BiMnSe3 (P21/m)

The starting structure is a calculated one from the Alexandria database (agm005829888).

We optimised the atoms and lattice with plane-wave PBEsol in our DFT code, keeping the symmetry. We then ran the hybrid HSE06 (our DFT code) and mBEEF (VASP) on the result.

Computing times, on virtual CPUs of a shared Intel Xeon server
Method | k-points | One run
PBEsol (our DFT code) | 5×8×3 | 1.9 min on 2 CPUs
mBEEF (VASP) | 5×8×3 | not given
r2SCAN (VASP) | 5×8×3 | not given
HSE06 (our DFT code) | 5×8×3 | 3.2 min on 12 CPUs
PBEsol+DMFT (w2dynamics) | 10×6×4 | not given
One run is the wall time to compute the 10-atom cell from scratch, at fixed geometry with those k-points, plus any analysis of its bands, orbitals and charges, which differs between methods. DMFT's k-points and times are for primitive cells, which can have fewer atoms, and one run covers its bands and all the iterations of its loop.

The formation energy's elemental references include antiferromagnetic fcc Mn. HSE06 tends to make a metal's bands too wide and its moments too large, so a GGA is often nearer to measurement. mBEEF is a meta-GGA that was fitted to molecules, solids and adsorption together. Bulk BiMnSe3 was computed with parallel spins. At its relaxed geometry under PBEsol, the lower of two antiparallel starts ends within 15 meV per magnetic atom, so the true order is left open.

The crystal is monoclinic (P21/m). Its primitive cell in fractional coordinates:
a, b, c = 5.984, 3.638, 10.591 Å; α, β, γ = 90°, 91.47°, 90°
Mn 0.2552 0.75 0.502
Mn 0.7448 0.25 0.498
Se 0.5816 0.75 0.3704
Se 0.4184 0.25 0.6296
Se 0.7536 0.75 0.077
Se 0.2464 0.25 0.923
Se 0.9174 0.75 0.6303
Se 0.0826 0.25 0.3697
Bi 0.237 0.75 0.1253
Bi 0.763 0.25 0.8747

Property | Method and value
Formation energy (eV/atom) | PBEsol gives −0.333
Spin moment per atom (μB) | PBEsol gives 0.59, HSE06 gives 0.76, mBEEF gives 0.73
Volume per atom (Å³) | PBEsol gives 23.05
Bulk modulus (GPa) | PBEsol gives 41

It has no band gap in PBEsol, and the states at the Fermi level are mainly Mn d and Se p. It has none in HSE06 either. r2SCAN in our DFT code has no result, as it relaxes the parent to another structure. The machine-learned potential SevenNet-0 has no result, as it relaxes the parent to another structure. Dynamical mean-field theory (PBEsol+DMFT in w2dynamics; U = 6 eV and J = 0.76 eV on Mn d; a static U of 3 eV on Se p) describes the paramagnet at 600 K. Such results depend on U and J, and some true Mott insulators stay metals. The paramagnet is a bad metal, in which d electrons of Mn scatter too strongly to form quasiparticles, so it has no mass enhancement. It has unscreened d moments of up to 3.3 μB.

At 0 K, PBEsol finds no imaginary vibration at the zone centre.